Relaxed structures: ScAlN2

In ScAlN2, one Sc atom in 6 (site 3 of 3) was replaced by Mg or Ti. All runs used one cell of 24 atoms, in which the atoms and the lattice relaxed.

ScAlN2 (Cm), relaxed in r2SCAN (VASP):
{"group": "Cm", "cell": {"a": 17.541, "b": 3.315, "c": 5.056, "beta": 90.12}, "sites": [["Al", "2a", 0.057, 0.5, 0.5015], ["Al", "2a", 0.2178, 0, 0.5013], ["Al", "2a", 0.4478, 0, 0.003], ["N", "2a", 0.0469, 0.5, 0.1323], ["N", "2a", 0.1108, 0, 0.5888], ["N", "2a", 0.2194, 0, 0.1286], ["N", "2a", 0.2704, 0.5, 0.5923], ["N", "2a", 0.3968, 0.5, 0.0912], ["N", "2a", 0.4556, 0, 0.6296], ["Sc", "2a", 0.1066, 0, 0.0162], ["Sc", "2a", 0.2779, 0.5, 0.0167], ["Sc", "2a", 0.3929, 0.5, 0.5184]]}

Mg substituting for Sc (site 3 of 3) in ScAlN2 (Cm), 1 in 6, spin-polarized, relaxed in r2SCAN (VASP):
24
Lattice="0.0138 -3.2988 5.0651 -0.0142 -3.2986 -5.065 8.7431 1.6498 0.0242" pbc="T T T"
Sc 1.894 -3.298 -2.522
Al 7.752 -3.29 -2.505
Al 4.945 -1.692 -2.518
N 6.801 -1.655 -2.054
N 4.009 -3.298 -2.019
N 0.78 -4.915 -1.875
N 0.776 -1.682 -1.877
Al 0.916 -4.932 0.017
Al 0.916 -1.666 0.014
Sc 6.854 -4.948 0.099
Sc 3.855 -3.298 0.095
Sc 6.855 -1.649 0.107
Mg 3.87 0 0.115
N 1.82 -0.001 0.388
N 1.791 -3.299 0.537
N 4.88 -4.949 0.68
N 7.918 -3.302 0.694
N 4.88 -1.648 0.683
N 7.921 0.004 0.693
Al 4.962 -1.606 2.549
Al 7.756 -3.307 2.561
Sc 1.873 -3.299 2.7
N 4.068 -3.298 2.953
N 6.826 -1.643 3.004

Mg substituting for Sc (site 3 of 3) in ScAlN2 (Cm), 1 in 6, spin-polarized, relaxed in PBE (VASP):
24
Lattice="0.0136 -3.3168 5.0977 -0.0145 -3.3156 -5.097 8.7858 1.6593 0.0241" pbc="T T T"
Sc 1.911 -3.316 -2.53
Al 7.79 -3.308 -2.518
Al 4.96 -1.692 -2.53
N 6.834 -1.66 -2.06
N 4.025 -3.315 -2.017
N 0.794 -4.944 -1.89
N 0.789 -1.689 -1.893
Al 0.922 -4.961 0.018
Al 0.922 -1.672 0.016
Sc 6.885 -4.974 0.097
Sc 3.88 -3.315 0.108
Sc 6.885 -1.656 0.102
Mg 3.889 0.001 0.086
N 1.826 -0.001 0.414
N 1.805 -3.317 0.538
N 4.91 -4.976 0.682
N 7.948 -3.317 0.694
N 4.911 -1.654 0.684
N 7.952 0.003 0.695
Al 7.795 -3.323 2.579
Al 4.977 -1.622 2.569
Sc 1.888 -3.318 2.699
N 4.067 -3.314 2.967
N 6.858 -1.653 3.032

Ti substituting for Sc (site 3 of 3) in ScAlN2 (Cm), 1 in 6, spin-polarized, relaxed in r2SCAN (VASP):
24
Lattice="0.0022 -3.3195 4.9668 -0.002 -3.319 -4.9665 8.781 1.6593 0.0041" pbc="T T T"
Sc 1.915 -3.32 -2.474
Al 7.798 -3.31 -2.474
Al 4.953 -1.673 -2.437
N 6.83 -1.664 -2.063
N 4.049 -3.32 -1.982
N 0.791 -4.932 -1.872
N 0.787 -1.707 -1.878
Al 0.914 -4.94 0.013
Al 0.922 -1.699 0.008
Sc 6.886 -4.988 0.083
Sc 6.885 -1.651 0.099
Ti 3.945 0.001 0.114
Sc 3.843 -3.32 0.153
N 1.839 0 0.318
N 1.797 -3.32 0.518
N 4.866 -5.041 0.625
N 7.939 -3.325 0.621
N 4.864 -1.597 0.626
N 7.954 0.005 0.622
Al 7.792 -3.329 2.49
Al 4.957 -1.646 2.529
Sc 1.915 -3.319 2.752
N 6.845 -1.655 2.892
N 4.09 -3.318 2.955

Ti substituting for Sc (site 3 of 3) in ScAlN2 (Cm), 1 in 6, spin-polarized, relaxed in PBE (VASP):
24
Lattice="-0.0063 -3.3147 5.0648 0.0054 -3.315 -5.065 8.7676 1.6586 -0.0098" pbc="T T T"
Sc 1.919 -3.314 -2.491
Al 7.784 -3.305 -2.539
Al 4.946 -1.689 -2.511
N 6.818 -1.662 -2.092
N 4.032 -3.315 -1.996
N 0.799 -4.943 -1.887
N 0.791 -1.687 -1.888
Al 0.935 -4.947 0.009
Al 0.934 -1.682 0.008
Ti 3.906 0.001 0.006
Sc 6.859 -4.973 0.063
Sc 3.867 -3.314 0.116
Sc 6.864 -1.654 0.084
N 1.896 -0.001 0.388
N 1.813 -3.315 0.528
N 4.825 -5.083 0.641
N 7.942 -3.323 0.638
N 4.826 -1.546 0.639
N 7.944 0.011 0.64
Al 7.765 -3.322 2.523
Al 4.941 -1.624 2.551
Sc 1.892 -3.316 2.697
N 4.076 -3.313 3.027
N 6.821 -1.651 2.954
